Relaxed structures: Ta2N

In Ta2N, one Ta atom in 18 was replaced by Na, Sb or Pb. All runs used one cell of 27 atoms, in which the atoms and the lattice relaxed.

Na substituting for Ta in Ta2N (P-31m), 1 in 18, relaxed in r2SCAN:
27
Lattice="5.2768 0 -4.9308 2.6318 -4.619 4.9237 -2.6318 -4.619 -4.9237" pbc="T T T"
Ta 0.99 -4.619 -6.259
Ta 3.567 -6.19 -6.112
Ta 3.567 -3.048 -6.112
N 2.625 -4.619 -4.907
Ta 4.405 -7.693 -3.75
Ta 4.405 -1.545 -3.75
Ta 1.727 -6.178 -3.702
Na -0.861 -4.619 -3.691
Ta 4.363 -4.619 -3.695
Ta 1.727 -3.06 -3.702
N 2.648 -7.695 -2.489
N 5.25 -6.175 -2.467
N 5.25 -3.062 -2.467
N 2.648 -1.543 -2.489
N 0.018 -6.266 -2.417
N 0.018 -2.972 -2.417
Ta 0.889 -4.619 -1.289
Ta 0.919 -7.734 -1.167
Ta 3.501 -6.179 -1.21
Ta 6.1 -4.619 -1.224
Ta 3.501 -3.059 -1.21
Ta 0.919 -1.503 -1.167
N 2.606 -4.619 -0.019
N 7.857 -4.619 -0.04
Ta 1.736 -6.139 1.227
Ta 4.391 -4.619 1.192
Ta 1.736 -3.099 1.227

Na substituting for Ta in Ta2N (P-31m), 1 in 18, relaxed in PBEsol:
27
Lattice="5.2501 0 -4.908 2.6271 -4.5876 4.9102 -2.6271 -4.5876 -4.9102" pbc="T T T"
Ta 0.971 -4.588 -6.23
Ta 3.54 -6.145 -6.096
Ta 3.54 -3.03 -6.096
N 2.611 -4.588 -4.891
Ta 4.381 -7.642 -3.73
Ta 1.723 -6.137 -3.684
Na -0.858 -4.588 -3.693
Ta 4.346 -4.588 -3.679
Ta 1.723 -3.039 -3.684
Ta 4.381 -1.533 -3.73
N 2.633 -7.645 -2.471
N 5.225 -6.133 -2.456
N 5.225 -3.042 -2.456
N 2.633 -1.531 -2.471
N 0.017 -6.207 -2.411
N 0.017 -2.968 -2.411
Ta 0.88 -4.588 -1.267
Ta 0.908 -7.678 -1.17
Ta 3.486 -6.134 -1.205
Ta 6.074 -4.588 -1.221
Ta 3.486 -3.041 -1.205
Ta 0.908 -1.497 -1.17
N 2.6 -4.588 -0.01
N 7.823 -4.588 -0.031
Ta 1.739 -6.1 1.232
Ta 4.375 -4.588 1.202
Ta 1.739 -3.075 1.232

Na substituting for Ta in Ta2N (P-31m), 1 in 18, relaxed in HSE06:
27
Lattice="5.2649 0 -4.921 2.6242 -4.6104 4.9123 -2.6242 -4.6104 -4.9123" pbc="T T T"
Ta 0.988 -4.61 -6.25
Ta 3.56 -6.179 -6.099
Ta 3.56 -3.042 -6.099
N 2.62 -4.61 -4.896
Ta 4.397 -7.68 -3.74
Ta 1.723 -6.167 -3.695
Na -0.855 -4.61 -3.683
Ta 4.353 -4.61 -3.682
Ta 1.723 -3.054 -3.695
Ta 4.397 -1.54 -3.74
N 2.643 -7.681 -2.486
N 5.238 -6.164 -2.46
N 5.238 -3.057 -2.46
N 2.643 -1.54 -2.486
N 0.021 -6.261 -2.41
N 0.021 -2.96 -2.41
Ta 0.889 -4.61 -1.295
Ta 0.92 -7.722 -1.164
Ta 3.492 -6.169 -1.209
Ta 6.083 -4.61 -1.218
Ta 3.492 -3.052 -1.209
Ta 0.92 -1.499 -1.164
N 2.596 -4.61 -0.021
N 7.837 -4.61 -0.043
Ta 1.728 -6.127 1.224
Ta 4.379 -4.61 1.187
Ta 1.728 -3.094 1.224

Sb substituting for Ta in Ta2N (P-31m), 1 in 18, relaxed in r2SCAN:
27
Lattice="5.2547 0 -4.8657 2.7246 -4.6289 4.9694 -2.7246 -4.6289 -4.9694" pbc="T T T"
Ta 0.843 -4.629 -6.16
Ta 3.491 -6.17 -6.094
Ta 3.491 -3.088 -6.094
N 2.595 -4.629 -4.875
Sb -0.859 -4.629 -3.846
Ta 4.389 -7.728 -3.676
Ta 1.734 -6.192 -3.658
Ta 4.373 -4.629 -3.658
Ta 1.734 -3.066 -3.658
Ta 4.389 -1.53 -3.676
N 2.637 -7.736 -2.435
N 0.036 -6.35 -2.363
N 5.264 -6.204 -2.414
N 5.264 -3.054 -2.414
N 0.036 -2.908 -2.363
N 2.637 -1.522 -2.435
Ta 0.875 -7.756 -1.174
Ta 3.503 -6.184 -1.169
Ta 0.896 -4.629 -1.237
Ta 6.1 -4.629 -1.185
Ta 3.503 -3.074 -1.169
Ta 0.875 -1.502 -1.174
N 2.646 -4.629 0.026
N 7.786 -4.629 -0.024
Ta 1.803 -6.145 1.255
Ta 4.448 -4.629 1.265
Ta 1.803 -3.113 1.255

Sb substituting for Ta in Ta2N (P-31m), 1 in 18, relaxed in PBEsol:
27
Lattice="5.2329 0 -4.85 2.7107 -4.5994 4.9507 -2.7107 -4.5994 -4.9507" pbc="T T T"
Ta 3.476 -6.13 -6.079
Ta 0.844 -4.599 -6.144
Ta 3.476 -3.069 -6.079
N 2.587 -4.599 -4.864
Sb -0.858 -4.599 -3.839
Ta 4.369 -7.676 -3.664
Ta 4.369 -1.523 -3.664
Ta 1.728 -6.152 -3.647
Ta 4.354 -4.599 -3.644
Ta 1.728 -3.047 -3.647
N 2.626 -7.687 -2.425
N 0.038 -6.286 -2.357
N 5.238 -6.163 -2.406
N 5.238 -3.036 -2.406
N 0.038 -2.913 -2.357
N 2.626 -1.512 -2.425
Ta 0.872 -7.705 -1.176
Ta 3.488 -6.144 -1.167
Ta 0.891 -4.599 -1.219
Ta 6.074 -4.599 -1.188
Ta 3.488 -3.054 -1.167
Ta 0.872 -1.494 -1.176
N 2.639 -4.599 0.03
N 7.752 -4.599 -0.023
Ta 1.796 -6.108 1.259
Ta 4.425 -4.599 1.265
Ta 1.796 -3.091 1.259

Sb substituting for Ta in Ta2N (P-31m), 1 in 18, relaxed in HSE06:
27
Lattice="5.2425 0 -4.8519 2.7194 -4.6156 4.9565 -2.7194 -4.6156 -4.9565" pbc="T T T"
Ta 3.481 -6.149 -6.084
Ta 0.828 -4.616 -6.135
Ta 3.481 -3.082 -6.084
N 2.59 -4.616 -4.862
Sb -0.872 -4.616 -3.827
Ta 4.382 -7.711 -3.659
Ta 4.382 -1.52 -3.659
Ta 1.732 -6.174 -3.646
Ta 4.368 -4.616 -3.647
Ta 1.732 -3.057 -3.646
N 2.63 -7.715 -2.427
N 0.036 -6.325 -2.364
N 5.252 -6.182 -2.404
N 5.252 -3.049 -2.404
N 0.036 -2.906 -2.364
N 2.63 -1.517 -2.427
Ta 0.87 -7.732 -1.176
Ta 3.494 -6.164 -1.167
Ta 0.897 -4.616 -1.238
Ta 6.09 -4.616 -1.178
Ta 3.494 -3.067 -1.167
Ta 0.87 -1.5 -1.176
N 2.64 -4.616 0.029
N 7.778 -4.616 -0.024
Ta 1.8 -6.129 1.251
Ta 4.443 -4.616 1.262
Ta 1.8 -3.102 1.251

Pb substituting for Ta in Ta2N (P-31m), 1 in 18, relaxed in r2SCAN:
27
Lattice="5.2665 0 -4.8613 2.7377 -4.6402 4.9731 -2.7377 -4.6402 -4.9731" pbc="T T T"
Ta 0.846 -4.64 -6.161
Ta 3.499 -6.183 -6.095
Ta 3.499 -3.097 -6.095
N 2.607 -4.64 -4.872
Pb -0.902 -4.64 -3.793
Ta 4.388 -7.739 -3.692
Ta 1.745 -6.212 -3.654
Ta 4.377 -4.64 -3.657
Ta 1.745 -3.068 -3.654
Ta 4.388 -1.541 -3.692
N 2.645 -7.754 -2.432
N 0.051 -6.383 -2.363
N 5.269 -6.222 -2.413
N 5.269 -3.059 -2.413
N 0.051 -2.898 -2.363
N 2.645 -1.526 -2.432
Ta 0.876 -7.774 -1.174
Ta 3.521 -6.209 -1.157
Ta 0.915 -4.64 -1.23
Ta 6.109 -4.64 -1.192
Ta 3.521 -3.071 -1.157
Ta 0.876 -1.506 -1.174
N 2.661 -4.64 0.033
N 7.79 -4.64 -0.042
Ta 1.802 -6.147 1.262
Ta 4.474 -4.64 1.267
Ta 1.802 -3.133 1.262

Pb substituting for Ta in Ta2N (P-31m), 1 in 18, relaxed in PBEsol:
27
Lattice="5.2438 0 -4.8423 2.726 -4.6106 4.9538 -2.726 -4.6106 -4.9538" pbc="T T T"
Ta 3.482 -6.143 -6.078
Ta 0.845 -4.611 -6.14
Ta 3.482 -3.078 -6.078
N 2.597 -4.611 -4.859
Pb -0.899 -4.611 -3.791
Ta 4.368 -7.689 -3.674
Ta 4.368 -1.533 -3.674
Ta 1.74 -6.172 -3.641
Ta 4.358 -4.611 -3.642
Ta 1.74 -3.049 -3.641
N 2.634 -7.706 -2.418
N 0.053 -6.322 -2.355
N 5.244 -6.181 -2.405
N 5.244 -3.04 -2.405
N 0.053 -2.899 -2.355
N 2.634 -1.515 -2.418
Ta 0.871 -7.725 -1.174
Ta 3.505 -6.168 -1.155
Ta 0.906 -4.611 -1.214
Ta 6.08 -4.611 -1.192
Ta 3.505 -3.053 -1.155
Ta 0.871 -1.496 -1.174
N 2.655 -4.611 0.036
N 7.753 -4.611 -0.037
Ta 1.799 -6.11 1.265
Ta 4.452 -4.611 1.27
Ta 1.799 -3.111 1.265

Pb substituting for Ta in Ta2N (P-31m), 1 in 18, relaxed in HSE06:
27
Lattice="5.2534 0 -4.8519 2.7293 -4.6275 4.9618 -2.7293 -4.6275 -4.9618" pbc="T T T"
Ta 3.491 -6.164 -6.087
Ta 0.838 -4.628 -6.142
Ta 3.491 -3.091 -6.087
N 2.604 -4.628 -4.862
Pb -0.903 -4.628 -3.784
Ta 4.378 -7.721 -3.682
Ta 4.378 -1.534 -3.682
Ta 1.74 -6.194 -3.645
Ta 4.369 -4.628 -3.649
Ta 1.74 -3.061 -3.645
N 2.639 -7.733 -2.426
N 0.051 -6.36 -2.362
N 5.255 -6.203 -2.407
N 5.255 -3.052 -2.407
N 0.051 -2.895 -2.362
N 2.639 -1.522 -2.426
Ta 0.872 -7.753 -1.176
Ta 3.513 -6.193 -1.155
Ta 0.917 -4.628 -1.231
Ta 6.096 -4.628 -1.192
Ta 3.513 -3.062 -1.155
Ta 0.872 -1.502 -1.176
N 2.654 -4.628 0.036
N 7.773 -4.628 -0.046
Ta 1.795 -6.134 1.259
Ta 4.462 -4.628 1.267
Ta 1.795 -3.121 1.259
